Relaxed structures: TlAuP2

One point defect at a time was put into TlAuP2: Au-on-P antisite (next to 1 Au and 3 Tl); Au vacancy; P-on-Tl antisite. The perfect cell has 28 atoms. Its lattice was held, and the atoms relaxed.

A neutral Au-on-P antisite (next to 1 Au and 3 Tl) in TlAuP2 (R3m), 28-atom cell, relaxed in PBEsol (VASP):
{"group": "R3", "cell": {"a": 10.69, "c": 20.031}, "sites": [["Au", "3a", 0, 0, 0.2559], ["Au", "3a", 0, 0, 0.3906], ["Au", "9b", 0.0404, 0.2341, 0.9494], ["Au", "9b", 0.1439, 0.7208, 0.2842], ["P", "3a", 0, 0, 0.918], ["P", "9b", 0.0511, 0.2357, 0.5907], ["P", "9b", 0.0583, 0.2448, 0.0682], ["P", "9b", 0.1407, 0.7187, 0.9186], ["P", "9b", 0.1416, 0.7187, 0.4031], ["Tl", "3a", 0, 0, 0.7878], ["Tl", "9b", 0.0454, 0.2391, 0.4625], ["Tl", "9b", 0.1508, 0.7249, 0.7891]]}

A neutral Au vacancy in TlAuP2 (R3m), 28-atom cell, relaxed in PBEsol (VASP):
{"group": "R3", "cell": {"a": 10.69, "c": 20.031}, "sites": [["Au", "9b", 0.042, 0.2423, 0.6632], ["Au", "9b", 0.1417, 0.7318, 0.0028], ["P", "3a", 0, 0, 0.0017], ["P", "3a", 0, 0, 0.6372], ["P", "9b", 0.056, 0.2287, 0.3092], ["P", "9b", 0.0604, 0.2486, 0.7821], ["P", "9b", 0.1367, 0.7115, 0.1216], ["P", "9b", 0.1605, 0.7142, 0.6352], ["Tl", "3a", 0, 0, 0.5069], ["Tl", "9b", 0.0522, 0.263, 0.1835], ["Tl", "9b", 0.1582, 0.7224, 0.5049]]}

A neutral P-on-Tl antisite in TlAuP2 (R3m), 28-atom cell, relaxed in PBEsol (VASP):
{"group": "R3", "cell": {"a": 10.69, "c": 20.031}, "sites": [["Au", "3a", 0, 0, 0.141], ["Au", "9b", 0.0544, 0.2301, 0.8024], ["Au", "9b", 0.1525, 0.7181, 0.1436], ["P", "3a", 0, 0, 0.2611], ["P", "3a", 0, 0, 0.6399], ["P", "3a", 0, 0, 0.754], ["P", "9b", 0.0542, 0.2472, 0.4465], ["P", "9b", 0.0622, 0.2443, 0.9219], ["P", "9b", 0.1345, 0.7036, 0.7765], ["P", "9b", 0.1665, 0.7086, 0.2651], ["Tl", "9b", 0.047, 0.2418, 0.316], ["Tl", "9b", 0.1539, 0.7293, 0.646]]}
